Crystal record: ZnCu3O4 (P4mm)

This crystal was derived from CdSn3O4 (P4mm; itself made from SnO by substitution) by replacing Cd by Zn, then replacing Sn by Cu.

PBE+D3(BJ): plane-wave DFT (VASP), gave the structure

Computing times, on virtual CPUs of a shared server
Method | k-points | One run
PBE+D3(BJ) (VASP) | 9×9×4 | 2.5 min on 1 CPU
r2SCAN+D3(BJ) (VASP) | 9×9×4 | 5 min on 2 CPUs
One run is the wall time to compute the 8-atom cell from scratch, at fixed geometry with those k-points, plus any analysis of its bands, orbitals and charges, which differs between methods.

The cell's proportions changed by 45% as it relaxed. A machine-learned potential finds that this structure, once disturbed, distorts and gains at least 106 meV per atom. The density of states is a broadened average over interpolated bands, and can be 20% or more from the value at the Fermi level itself.

The crystal is tetragonal, P4mm (No. 99), with a = 3.857 Å, c = 6.319 Å. Its sites are O 2c (0, 1/2, 0.992), 2c (0, 1/2, 0.496); Zn 1a (0, 0, 0.586); Cu 1a (0, 0, 0.039), 1b (1/2, 1/2, 0.446), 1b (1/2, 1/2, 0.952).

Property | PBE+D3(BJ)
Formation energy (eV/atom) | −0.537
Volume per atom (Å³) | 11.75
Density of states at E_F (states/eV per atom) | 0.38

It has no band gap in PBE+D3(BJ), and the states at the Fermi level are mainly Cu d and O p. Local-orbital LDA in the program CP2K disagrees on the formation energy, giving −0.727 eV/atom.